Relaxed structures: LiPb11Cd4Te16

A second Li atom was put on Pb sites at different distances from the first, in Li-doped Pb3CdTe4. All runs used one cell of 32 atoms, in which the atoms and the lattice relaxed.

LiPb11Cd4Te16 (Cm), relaxed in PBEsol:
{"group": "Cm", "cell": {"a": 8.905, "b": 17.892, "c": 13.321, "beta": 109.22}, "sites": [["Cd", "2a", 0.2456, 0, 0.4894], ["Cd", "2a", 0.256, 0.5, 0.5105], ["Cd", "4b", 0.4911, 0.2381, 0], ["Li", "2a", 0.0078, 0, 0.0001], ["Pb", "2a", 0.4945, 0, 0.9998], ["Pb", "4b", 0.126, 0.1246, 0.7521], ["Pb", "4b", 0.1267, 0.3757, 0.7515], ["Pb", "4b", 0.251, 0.25, 0.4999], ["Pb", "4b", 0.3763, 0.1245, 0.2481], ["Pb", "4b", 0.3777, 0.3757, 0.2486], ["Te", "2a", 0.1285, 0, 0.2507], ["Te", "2a", 0.1344, 0.5, 0.2609], ["Te", "2a", 0.3703, 0, 0.7392], ["Te", "2a", 0.3746, 0.5, 0.7494], ["Te", "4b", 0.0014, 0.1173, 0.5001], ["Te", "4b", 0.0016, 0.3827, 0.5], ["Te", "4b", 0.1251, 0.25, 0.2435], ["Te", "4b", 0.2436, 0.125, 0.0002], ["Te", "4b", 0.2578, 0.3629, 0.9999], ["Te", "4b", 0.3791, 0.25, 0.7564]]}

LiPb5Cd2Te8 (P1), close pair, relaxed in PBEsol:
32
Lattice="-0.0004 0.0229 8.8337 8.932 0.0115 4.4164 0.0002 12.5352 -4.3843" pbc="T T T"
Te 0.001 9.461 -2.191
Te 2.369 6.269 0.009
Pb 2.255 9.449 0.017
Pb 6.678 9.449 0.017
Cd 0.002 0.006 2.2
Te 4.466 3.195 2.21
Pb 0.002 6.279 2.219
Cd 4.466 6.279 2.22
Te 4.466 9.364 2.222
Te 2.002 0.011 4.422
Te 6.93 0.011 4.397
Pb 2.255 3.108 4.417
Pb 6.677 3.108 4.416
Te 2.37 6.289 4.423
Te 6.562 6.289 4.423
Pb 2.246 9.469 4.433
Pb 6.686 9.469 4.432
Li 4.479 12.559 6.38
Cd -0.001 0.017 6.619
Te 0.002 3.1 6.624
Te 8.93 3.097 6.623
Te 4.466 3.211 6.625
Cd 4.467 6.29 6.636
Te 4.466 9.37 6.641
Te 8.93 9.481 6.642
Li 4.453 0.019 6.896
Te 2.219 0.023 8.84
Te 6.711 0.023 8.81
Pb 2.246 3.112 8.836
Pb 6.686 3.111 8.835
Te 6.561 6.292 8.843
Pb 8.93 6.302 11.053

LiPb5Cd2Te8 (P1), far pair, relaxed in PBEsol:
32
Lattice="0.0015 0.0422 8.8039 8.9227 0.0363 4.4038 0.0208 12.4859 -4.341" pbc="T T T"
Te 0.023 9.31 -2.163
Te 2.374 6.259 -0.029
Pb 2.25 9.384 0.029
Te 0.011 3.031 2.206
Te 4.474 3.085 2.21
Cd 4.317 6.109 2.24
Te 4.483 9.292 2.237
Cd 8.787 12.371 2.272
Te 2.103 0.026 4.327
Te 6.825 0.034 4.343
Pb 2.236 3.153 4.409
Pb 6.701 3.158 4.402
Te 6.575 6.287 4.36
Pb 2.245 9.406 4.448
Pb 6.708 9.412 4.44
Te 2.338 6.277 4.485
Te 2.153 12.531 4.505
Te 6.81 12.538 4.517
Pb 4.462 0.039 6.602
Cd 0.158 0.19 6.607
Te 4.463 3.272 6.605
Pb 8.933 6.3 6.633
Cd 4.63 6.453 6.64
Te 4.471 9.479 6.637
Te 8.934 9.534 6.637
Pb 2.238 3.173 8.81
Pb 6.695 3.181 8.821
Pb 6.71 9.433 8.842
Te 6.603 6.306 8.879
Li 4.459 0.06 10.998
Te 8.923 3.255 11.01
Li 8.931 6.321 11.028

LiPb5Cd2Te8 (P1), far pair, relaxed in r2SCAN:
32
Lattice="0.0053 0.0397 8.8766 9.1882 0.0561 4.4438 0.0487 12.7458 -4.3817" pbc="T T T"
Te 0.044 9.433 -2.18
Te 2.727 6.385 -0.024
Pb 2.333 9.579 0.035
Te 1.942 12.76 0.018
Te 7.346 12.786 0.008
Te 0.018 3.118 2.204
Te 4.613 3.088 2.233
Te 4.636 9.518 2.235
Pb 0.031 6.392 2.333
Cd 4.392 6.223 2.379
Cd 9.011 12.623 2.41
Pb 2.306 3.213 4.438
Pb 6.902 3.234 4.448
Te 6.512 6.416 4.43
Te 2.269 6.396 4.476
Pb 2.336 9.608 4.486
Pb 6.925 9.615 4.47
Te 2.405 12.787 4.502
Te 6.887 12.797 4.506
Te 4.601 3.27 6.644
Pb 4.601 0.047 6.744
Te 9.219 9.67 6.675
Te 4.622 9.756 6.699
Cd 0.244 0.287 6.798
Cd 4.862 6.686 6.828
Pb 2.322 3.254 8.883
Pb 6.906 3.263 8.899
Te 6.974 6.442 8.916
Pb 6.941 9.656 8.914
Li 4.598 0.085 10.804
Li 9.217 6.486 10.835
Te 9.192 3.412 11.112
